Relaxed structures: Sc4AgZn2Al

Films of Sc4AgZn2Al with (10-10) faces were cut to different thicknesses. Each has the bulk's composition, and bare surfaces. Indices refer to the conventional cell of the ordered crystal (R-3m). On the cubic axes of the simpler crystal in which Al and Ag aren't told apart, (10-10) is of the type {211}. The in-plane lattice was held at the bulk's, and all atoms relaxed.

The (10-10) surface of Sc4AgZn2Al (R-3m), 4.1 Å film, relaxed in r2SCAN:
24
Lattice="4.762 0 0 0 23.3464 0 0 0 15.725" pbc="T T F"
Sc 2.381 4.737 6.502
Sc 2.381 10.74 6.47
Sc 2.381 16.416 6.471
Al 2.381 19.336 6.557
Sc 2.381 22.196 6.619
Ag 2.381 7.797 6.66
Zn 2.381 1.904 6.794
Zn 2.381 13.602 6.8
Zn 0 9.7 7.629
Sc 0 6.792 7.811
Sc 0 12.596 7.789
Sc 0 0.99 7.914
Al 0 3.891 7.863
Ag 0 15.564 7.863
Sc 0 18.532 7.936
Zn 0 21.428 8.096
Zn 2.381 5.878 8.931
Zn 2.381 17.527 8.925
Sc 2.381 8.932 9.106
Ag 2.381 23.331 9.065
Sc 2.381 3.045 9.223
Al 2.381 11.792 9.168
Sc 2.381 14.712 9.254
Sc 2.381 20.388 9.255

The (10-10) surface of Sc4AgZn2Al (R-3m), 4.1 Å film, relaxed in PBEsol:
24
Lattice="4.7196 0 0 0 23.1438 0 0 0 15.725" pbc="T T F"
Sc 2.36 4.723 6.51
Sc 2.36 10.619 6.524
Sc 2.36 16.286 6.488
Al 2.36 19.207 6.55
Sc 2.36 22.057 6.585
Ag 2.36 7.729 6.701
Zn 2.36 1.916 6.784
Zn 2.36 13.482 6.795
Zn 0 9.629 7.729
Sc 0 6.739 7.819
Sc 0 12.498 7.82
Sc 0 0.976 7.906
Al 0 3.857 7.863
Ag 0 15.429 7.863
Sc 0 18.361 7.905
Zn 0 21.23 7.996
Zn 2.36 5.798 8.941
Zn 2.36 17.376 8.93
Ag 2.36 23.129 9.024
Sc 2.36 8.801 9.14
Sc 2.36 2.991 9.215
Al 2.36 11.652 9.175
Sc 2.36 14.572 9.237
Sc 2.36 20.239 9.201

The (10-10) surface of Sc4AgZn2Al (R-3m), 5.5 Å film, relaxed in r2SCAN:
32
Lattice="4.762 0 0 0 23.3464 0 0 0 17.0875" pbc="T T F"
Sc 2.381 16.46 6.153
Sc 2.381 10.531 6.447
Sc 2.381 22.315 6.513
Zn 2.381 13.592 6.67
Sc 2.381 4.621 6.848
Ag 2.381 7.641 6.883
Al 2.381 19.387 6.916
Ag 0 15.208 7.191
Zn 2.381 1.804 7.33
Sc 0 12.354 7.373
Zn 0 9.478 7.538
Zn 0 20.946 7.574
Sc 0 6.499 7.849
Sc 0 17.966 7.803
Al 0 3.454 7.917
Sc 0 0.425 8.13
Sc 2.381 15.139 8.958
Sc 2.381 9.066 9.238
Al 2.381 12.11 9.17
Sc 2.381 20.944 9.284
Zn 2.381 6.086 9.549
Zn 2.381 17.964 9.514
Sc 2.381 3.211 9.715
Zn 0 13.761 9.757
Ag 2.381 0.356 9.897
Ag 0 7.924 10.205
Sc 0 10.944 10.239
Al 0 19.523 10.172
Zn 0 1.972 10.417
Sc 0 5.033 10.64
Sc 0 16.596 10.575
Sc 0 22.451 10.934

The (10-10) surface of Sc4AgZn2Al (R-3m), 5.5 Å film, relaxed in PBEsol:
32
Lattice="4.7196 0 0 0 23.1438 0 0 0 17.0875" pbc="T T F"
Sc 2.36 16.32 5.975
Sc 2.36 10.409 6.425
Sc 2.36 22.083 6.476
Zn 2.36 13.475 6.595
Sc 2.36 4.494 6.927
Ag 2.36 7.546 6.948
Ag 0 15.022 6.97
Al 2.36 19.156 6.993
Sc 0 12.203 7.301
Zn 2.36 1.694 7.485
Zn 0 20.67 7.494
Zn 0 9.346 7.554
Sc 0 17.672 7.839
Sc 0 6.366 7.863
Al 0 3.328 8.006
Sc 0 0.249 8.3
Sc 2.36 15.18 8.788
Al 2.36 12.102 9.082
Sc 2.36 9.063 9.224
Sc 2.36 20.901 9.249
Zn 2.36 6.083 9.534
Zn 0 13.735 9.603
Zn 2.36 17.903 9.593
Sc 2.36 3.226 9.786
Ag 2.36 0.407 10.118
Ag 0 7.883 10.14
Al 0 19.417 10.095
Sc 0 10.935 10.161
Zn 0 1.954 10.493
Sc 0 16.49 10.611
Sc 0 5.02 10.662
Sc 0 22.253 11.113

The (10-10) surface of Sc4AgZn2Al (R-3m), 6.8 Å film, relaxed in r2SCAN:
40
Lattice="4.762 0 0 0 23.3464 0 0 0 18.45" pbc="T T F"
Sc 2.381 4.793 6.541
Sc 2.381 10.722 6.509
Ag 2.381 7.782 6.62
Al 2.381 19.381 6.571
Sc 2.381 22.314 6.554
Zn 2.381 1.933 6.702
Zn 2.381 13.594 6.739
Sc 2.381 16.49 6.656
Al 0 3.788 7.69
Zn 0 9.71 7.724
Zn 0 21.303 7.712
Sc 0 12.561 7.773
Ag 0 15.41 7.849
Sc 0 0.901 7.857
Sc 0 6.718 7.861
Sc 0 18.456 7.884
Sc 2.381 8.735 9.149
Ag 2.381 0 9.225
Sc 2.381 2.904 9.224
Zn 2.381 5.707 9.209
Al 2.381 11.673 9.225
Zn 2.381 17.639 9.241
Sc 2.381 20.442 9.226
Sc 2.381 14.612 9.301
Sc 0 4.89 10.566
Ag 0 7.936 10.601
Sc 0 16.628 10.589
Sc 0 22.446 10.593
Zn 0 2.044 10.738
Sc 0 10.785 10.677
Zn 0 13.636 10.726
Al 0 19.558 10.76
Zn 2.381 9.752 11.711
Zn 2.381 21.414 11.748
Sc 2.381 6.856 11.794
Ag 2.381 15.564 11.83
Sc 2.381 1.033 11.896
Al 2.381 3.965 11.879
Sc 2.381 12.625 11.941
Sc 2.381 18.553 11.909

The (10-10) surface of Sc4AgZn2Al (R-3m), 6.8 Å film, relaxed in PBEsol:
40
Lattice="4.7196 0 0 0 23.1438 0 0 0 18.45" pbc="T T F"
Sc 2.36 4.781 6.576
Sc 2.36 10.622 6.551
Sc 2.36 16.357 6.639
Al 2.36 19.243 6.565
Sc 2.36 22.141 6.576
Zn 2.36 1.942 6.731
Ag 2.36 7.727 6.678
Zn 2.36 13.485 6.712
Al 0 3.763 7.728
Zn 0 21.099 7.717
Zn 0 9.615 7.758
Sc 0 12.449 7.798
Ag 0 15.295 7.843
Sc 0 0.9 7.879
Sc 0 6.669 7.896
Sc 0 18.279 7.869
Ag 2.36 0 9.225
Sc 2.36 2.887 9.24
Zn 2.36 5.677 9.227
Sc 2.36 8.669 9.186
Al 2.36 11.572 9.225
Zn 2.36 17.466 9.223
Sc 2.36 20.257 9.21
Sc 2.36 14.475 9.264
Sc 0 4.865 10.581
Ag 0 7.848 10.607
Sc 0 16.475 10.554
Sc 0 22.244 10.571
Zn 0 2.045 10.733
Sc 0 10.695 10.652
Zn 0 13.529 10.692
Al 0 19.381 10.722
Zn 2.36 9.659 11.738
Zn 2.36 21.202 11.719
Sc 2.36 6.787 11.811
Ag 2.36 15.417 11.772
Sc 2.36 1.003 11.874
Al 2.36 3.901 11.885
Sc 2.36 12.521 11.899
Sc 2.36 18.363 11.874
